Relaxed structures: Ta3Mo2

One point defect at a time was put into Ta3Mo2: Mo vacancy (site 1 of 2); Mo vacancy (site 2 of 2); O interstitial. The perfect cell has 40 atoms. Its lattice was held, and the atoms relaxed.

Ta3Mo2 (P4/mmm), relaxed in r2SCAN:
{"group": "P4/mmm", "cell": {"a": 3.225, "c": 16.262}, "sites": [["Mo", "2h", 0.5, 0.5, 0.0988], ["Mo", "2h", 0.5, 0.5, 0.2975], ["Ta", "1a", 0, 0, 0], ["Ta", "1d", 0.5, 0.5, 0.5], ["Ta", "2g", 0, 0, 0.1971], ["Ta", "2g", 0, 0, 0.3929]]}

Ta3Mo2 (P4/mmm), relaxed in PBEsol:
{"group": "P4/mmm", "cell": {"a": 3.205, "c": 16.143}, "sites": [["Mo", "2g", 0, 0, 0.0988], ["Mo", "2g", 0, 0, 0.2976], ["Ta", "1b", 0, 0, 0.5], ["Ta", "1c", 0.5, 0.5, 0], ["Ta", "2h", 0.5, 0.5, 0.1972], ["Ta", "2h", 0.5, 0.5, 0.3935]]}

Ta3Mo2 (P4/mmm), relaxed in r2SCAN+D3(BJ):
{"group": "P4/mmm", "cell": {"a": 3.211, "c": 16.186}, "sites": [["Mo", "2h", 0.5, 0.5, 0.0988], ["Mo", "2h", 0.5, 0.5, 0.2975], ["Ta", "1a", 0, 0, 0], ["Ta", "1d", 0.5, 0.5, 0.5], ["Ta", "2g", 0, 0, 0.1971], ["Ta", "2g", 0, 0, 0.3931]]}

A neutral Mo vacancy (site 1 of 2) in Ta3Mo2 (P4/mmm), 40-atom cell, relaxed in r2SCAN:
{"group": "I4mm", "cell": {"a": 6.45, "c": 32.524}, "sites": [["Mo", "2a", 0, 0, 0.1016], ["Mo", "2a", 0, 0, 0.2012], ["Mo", "2a", 0, 0, 0.3979], ["Mo", "2a", 0, 0, 0.6012], ["Mo", "2a", 0, 0, 0.7009], ["Mo", "2a", 0, 0, 0.7994], ["Mo", "2a", 0, 0, 0.8986], ["Mo", "4b", 0, 0.5, 0.1016], ["Mo", "4b", 0, 0.5, 0.2014], ["Mo", "4b", 0, 0.5, 0.2993], ["Mo", "4b", 0, 0.5, 0.3979], ["Ta", "2a", 0, 0, 0.0001], ["Ta", "2a", 0, 0, 0.5], ["Ta", "4b", 0, 0.5, 0.4997], ["Ta", "8c", 0.249, 0.249, 0.3479], ["Ta", "8c", 0.2492, 0.2492, 0.2506], ["Ta", "8c", 0.2497, 0.2497, 0.9458], ["Ta", "8c", 0.2498, 0.2498, 0.5536], ["Ta", "8c", 0.25, 0.25, 0.652]]}

A neutral Mo vacancy (site 1 of 2) in Ta3Mo2 (P4/mmm), 40-atom cell, relaxed in PBEsol:
{"group": "I4mm", "cell": {"a": 6.41, "c": 32.285}, "sites": [["Mo", "2a", 0, 0, 0.1016], ["Mo", "2a", 0, 0, 0.2011], ["Mo", "2a", 0, 0, 0.398], ["Mo", "2a", 0, 0, 0.6011], ["Mo", "2a", 0, 0, 0.7009], ["Mo", "2a", 0, 0, 0.7994], ["Mo", "2a", 0, 0, 0.8985], ["Mo", "4b", 0, 0.5, 0.1015], ["Mo", "4b", 0, 0.5, 0.2014], ["Mo", "4b", 0, 0.5, 0.2994], ["Mo", "4b", 0, 0.5, 0.3979], ["Ta", "2a", 0, 0, 0.0001], ["Ta", "2a", 0, 0, 0.5], ["Ta", "4b", 0, 0.5, 0.4997], ["Ta", "8c", 0.2488, 0.2488, 0.3479], ["Ta", "8c", 0.2489, 0.2489, 0.2507], ["Ta", "8c", 0.2497, 0.2497, 0.9461], ["Ta", "8c", 0.2498, 0.2498, 0.5533], ["Ta", "8c", 0.25, 0.25, 0.652]]}

A neutral Mo vacancy (site 1 of 2) in Ta3Mo2 (P4/mmm), 40-atom cell, relaxed in r2SCAN+D3(BJ):
{"group": "I4mm", "cell": {"a": 6.423, "c": 32.372}, "sites": [["Mo", "2a", 0, 0, 0.1016], ["Mo", "2a", 0, 0, 0.2012], ["Mo", "2a", 0, 0, 0.3978], ["Mo", "2a", 0, 0, 0.6012], ["Mo", "2a", 0, 0, 0.7009], ["Mo", "2a", 0, 0, 0.7994], ["Mo", "2a", 0, 0, 0.8986], ["Mo", "4b", 0, 0.5, 0.1015], ["Mo", "4b", 0, 0.5, 0.2014], ["Mo", "4b", 0, 0.5, 0.2993], ["Mo", "4b", 0, 0.5, 0.3979], ["Ta", "2a", 0, 0, 0.0001], ["Ta", "2a", 0, 0, 0.5], ["Ta", "4b", 0, 0.5, 0.4997], ["Ta", "8c", 0.2487, 0.2487, 0.3479], ["Ta", "8c", 0.2488, 0.2488, 0.2507], ["Ta", "8c", 0.2497, 0.2497, 0.9459], ["Ta", "8c", 0.2498, 0.2498, 0.5535], ["Ta", "8c", 0.2499, 0.2499, 0.652]]}

A neutral Mo vacancy (site 2 of 2) in Ta3Mo2 (P4/mmm), 40-atom cell, relaxed in r2SCAN:
{"group": "I4mm", "cell": {"a": 6.45, "c": 32.524}, "sites": [["Mo", "2a", 0, 0, 0.1012], ["Mo", "2a", 0, 0, 0.2007], ["Mo", "2a", 0, 0, 0.2997], ["Mo", "2a", 0, 0, 0.6014], ["Mo", "2a", 0, 0, 0.7005], ["Mo", "2a", 0, 0, 0.7996], ["Mo", "2a", 0, 0, 0.899], ["Mo", "4b", 0, 0.5, 0.1012], ["Mo", "4b", 0, 0.5, 0.2009], ["Mo", "4b", 0, 0.5, 0.3001], ["Mo", "4b", 0, 0.5, 0.3983], ["Ta", "2a", 0, 0, 0.0001], ["Ta", "2a", 0, 0, 0.5007], ["Ta", "4b", 0, 0.5, 0.4993], ["Ta", "8c", 0.249, 0.249, 0.3489], ["Ta", "8c", 0.2495, 0.2495, 0.4457], ["Ta", "8c", 0.2498, 0.2498, 0.0532], ["Ta", "8c", 0.2499, 0.2499, 0.1516], ["Ta", "8c", 0.25, 0.25, 0.7504]]}

A neutral Mo vacancy (site 2 of 2) in Ta3Mo2 (P4/mmm), 40-atom cell, relaxed in PBEsol:
{"group": "I4mm", "cell": {"a": 6.41, "c": 32.285}, "sites": [["Mo", "2a", 0, 0, 0.1012], ["Mo", "2a", 0, 0, 0.2007], ["Mo", "2a", 0, 0, 0.2996], ["Mo", "2a", 0, 0, 0.6013], ["Mo", "2a", 0, 0, 0.7005], ["Mo", "2a", 0, 0, 0.7997], ["Mo", "2a", 0, 0, 0.8989], ["Mo", "4b", 0, 0.5, 0.1012], ["Mo", "4b", 0, 0.5, 0.2008], ["Mo", "4b", 0, 0.5, 0.3001], ["Mo", "4b", 0, 0.5, 0.3984], ["Ta", "2a", 0, 0, 0], ["Ta", "2a", 0, 0, 0.5006], ["Ta", "4b", 0, 0.5, 0.4993], ["Ta", "8c", 0.2488, 0.2488, 0.3491], ["Ta", "8c", 0.2492, 0.2492, 0.4459], ["Ta", "8c", 0.2499, 0.2499, 0.0528], ["Ta", "8c", 0.2499, 0.2499, 0.1515], ["Ta", "8c", 0.25, 0.25, 0.7505]]}

A neutral Mo vacancy (site 2 of 2) in Ta3Mo2 (P4/mmm), 40-atom cell, relaxed in r2SCAN+D3(BJ):
{"group": "I4mm", "cell": {"a": 6.423, "c": 32.372}, "sites": [["Mo", "2a", 0, 0, 0.1012], ["Mo", "2a", 0, 0, 0.2007], ["Mo", "2a", 0, 0, 0.2997], ["Mo", "2a", 0, 0, 0.6014], ["Mo", "2a", 0, 0, 0.7005], ["Mo", "2a", 0, 0, 0.7996], ["Mo", "2a", 0, 0, 0.899], ["Mo", "4b", 0, 0.5, 0.1012], ["Mo", "4b", 0, 0.5, 0.2008], ["Mo", "4b", 0, 0.5, 0.3001], ["Mo", "4b", 0, 0.5, 0.3983], ["Ta", "2a", 0, 0, 0], ["Ta", "2a", 0, 0, 0.5007], ["Ta", "4b", 0, 0.5, 0.4993], ["Ta", "8c", 0.2487, 0.2487, 0.349], ["Ta", "8c", 0.249, 0.249, 0.4457], ["Ta", "8c", 0.2498, 0.2498, 0.0531], ["Ta", "8c", 0.2499, 0.2499, 0.1515], ["Ta", "8c", 0.2499, 0.2499, 0.7505]]}

A neutral O interstitial in Ta3Mo2 (P4/mmm), 40-atom cell, relaxed in r2SCAN:
{"group": "I4mm", "cell": {"a": 6.45, "c": 32.524}, "sites": [["Mo", "2a", 0, 0, 0.101], ["Mo", "2a", 0, 0, 0.1991], ["Mo", "2a", 0, 0, 0.2962], ["Mo", "2a", 0, 0, 0.3876], ["Mo", "2a", 0, 0, 0.6013], ["Mo", "2a", 0, 0, 0.6995], ["Mo", "2a", 0, 0, 0.7974], ["Mo", "2a", 0, 0, 0.8974], ["Mo", "4b", 0, 0.5, 0.1011], ["Mo", "4b", 0, 0.5, 0.1994], ["Mo", "4b", 0, 0.5, 0.2973], ["Mo", "4b", 0, 0.5, 0.3966], ["O", "2a", 0, 0, 0.4479], ["Ta", "2a", 0, 0, 0.5085], ["Ta", "2a", 0, 0, 0.999], ["Ta", "4b", 0, 0.5, 0.4999], ["Ta", "8c", 0.2464, 0.2464, 0.0536], ["Ta", "8c", 0.2468, 0.2468, 0.8459], ["Ta", "8c", 0.2498, 0.2498, 0.9454], ["Ta", "8c", 0.2499, 0.2499, 0.7481], ["Ta", "8c", 0.25, 0.25, 0.6508]]}

A neutral O interstitial in Ta3Mo2 (P4/mmm), 40-atom cell, relaxed in PBEsol:
{"group": "I4mm", "cell": {"a": 6.41, "c": 32.285}, "sites": [["Mo", "2a", 0, 0, 0.1011], ["Mo", "2a", 0, 0, 0.1991], ["Mo", "2a", 0, 0, 0.2963], ["Mo", "2a", 0, 0, 0.3876], ["Mo", "2a", 0, 0, 0.6014], ["Mo", "2a", 0, 0, 0.6995], ["Mo", "2a", 0, 0, 0.7974], ["Mo", "2a", 0, 0, 0.8973], ["Mo", "4b", 0, 0.5, 0.1011], ["Mo", "4b", 0, 0.5, 0.1994], ["Mo", "4b", 0, 0.5, 0.2973], ["Mo", "4b", 0, 0.5, 0.3965], ["O", "2a", 0, 0, 0.4479], ["Ta", "2a", 0, 0, 0.5087], ["Ta", "2a", 0, 0, 0.9991], ["Ta", "4b", 0, 0.5, 0.5], ["Ta", "8c", 0.2462, 0.2462, 0.0533], ["Ta", "8c", 0.2467, 0.2467, 0.8459], ["Ta", "8c", 0.2498, 0.2498, 0.9456], ["Ta", "8c", 0.2499, 0.2499, 0.7481], ["Ta", "8c", 0.2499, 0.2499, 0.6507]]}

A neutral O interstitial in Ta3Mo2 (P4/mmm), 40-atom cell, relaxed in r2SCAN+D3(BJ):
{"group": "I4mm", "cell": {"a": 6.423, "c": 32.372}, "sites": [["Mo", "2a", 0, 0, 0.101], ["Mo", "2a", 0, 0, 0.1991], ["Mo", "2a", 0, 0, 0.2962], ["Mo", "2a", 0, 0, 0.3876], ["Mo", "2a", 0, 0, 0.6014], ["Mo", "2a", 0, 0, 0.6995], ["Mo", "2a", 0, 0, 0.7974], ["Mo", "2a", 0, 0, 0.8974], ["Mo", "4b", 0, 0.5, 0.1011], ["Mo", "4b", 0, 0.5, 0.1994], ["Mo", "4b", 0, 0.5, 0.2973], ["Mo", "4b", 0, 0.5, 0.3966], ["O", "2a", 0, 0, 0.4479], ["Ta", "2a", 0, 0, 0.5086], ["Ta", "2a", 0, 0, 0.999], ["Ta", "4b", 0, 0.5, 0.4999], ["Ta", "8c", 0.2463, 0.2463, 0.0535], ["Ta", "8c", 0.2468, 0.2468, 0.8459], ["Ta", "8c", 0.2499, 0.2499, 0.7481], ["Ta", "8c", 0.2499, 0.2499, 0.9455], ["Ta", "8c", 0.25, 0.25, 0.6508]]}
